Computed properties of CrPt6Pb (P4/mmm)

CrPt6Pb was built from CrPt6In (P4/mmm) by replacing In by Pb.

Structure relaxed by PBEsol in the program VASP. Also run on that structure: PBEsol+SOC (VASP).

Computing times, on virtual CPUs of a shared Intel Xeon server
Method | k-points | One run
PBEsol (VASP) | 10×10×5 | not given
PBEsol+SOC (VASP) | 10×10×5 | not given
OFR2 (VASP) | 10×10×5 | not given
r2SCAN (VASP) | 10×10×5 | not given
PBEsol+DMFT (w2dynamics) | 10×10×6 | 7.2 min on 8 CPUs
One run is the wall time to compute the 8-atom cell from scratch, at fixed geometry with those k-points, plus any analysis of its bands, orbitals and charges, which differs between methods. DMFT's k-points and times are for primitive cells, which can have fewer atoms, and one run covers its bands and all the iterations of its loop.

The anisotropy is the energy with the spins across an axis, as a mean over such directions, less that with them along it. Here that axis is the crystal's main axis of symmetry. It is the spin-orbit part alone, with no dipolar or shape energy, for a perfectly ordered crystal at 0 K, from the magnetic force theorem on a finer k-mesh than the one listed (in the first method, 16×16×8). In tests on 17 metals, PBEsol gave the measured sign for 16, but came within a factor of two for only 10. Bulk CrPt6Pb was computed with parallel spins. At its relaxed geometry under PBEsol, one antiparallel start ends about 15 meV per magnetic atom higher, and no other order was tried.

Method | Formation energy (eV/atom) | Spin moment per atom (μB) | Volume per atom (Å³) | Magnetocrystalline anisotropy (positive for an easy axis), in meV/atom
PBEsol | −0.126 | 0.35 | 15.65 | 0.524
PBEsol+SOC | n/a | 0.35 | n/a | n/a

It has no band gap in PBEsol, and the states at the Fermi level are mainly Pt d and Cr d. In GPAW, PBEsol gives a magnetocrystalline anisotropy (positive for an easy axis) of 0.463 meV/atom. LDA in the program GPAW disagrees on the magnetocrystalline anisotropy (positive for an easy axis), giving 0.387 meV/atom. Dynamical mean-field theory (PBEsol+DMFT in w2dynamics; U = 4.5 eV and J = 0.7 eV on Cr d) describes the paramagnet at 600 K. Such results depend on U and J. The paramagnet is a bad metal, in which d electrons of Cr scatter too strongly to form quasiparticles, so it has no mass enhancement. It has unscreened d moments of up to 3.5 μB.

At 0 K, the machine-learned potential MACE-MPA-0 finds no imaginary vibration in a supercell of 32 atoms.

The crystal is tetragonal (P4/mmm). Its primitive cell in JSON:
{"lattice_angstrom": [[3.9557, 0.0, 0.0], [0.0, 3.9557, 0.0], [0.0, 0.0, 8.0]], "species": ["Cr", "Pb", "Pt", "Pt", "Pt", "Pt", "Pt", "Pt"], "fractional": [[0.0, 0.0, 0.0], [0.0, 0.0, 0.5], [0.5, 0.5, 0.0], [0.5, 0.5, 0.5], [0.0, 0.5, 0.2317], [0.0, 0.5, 0.7683], [0.5, 0.0, 0.2317], [0.5, 0.0, 0.7683]]}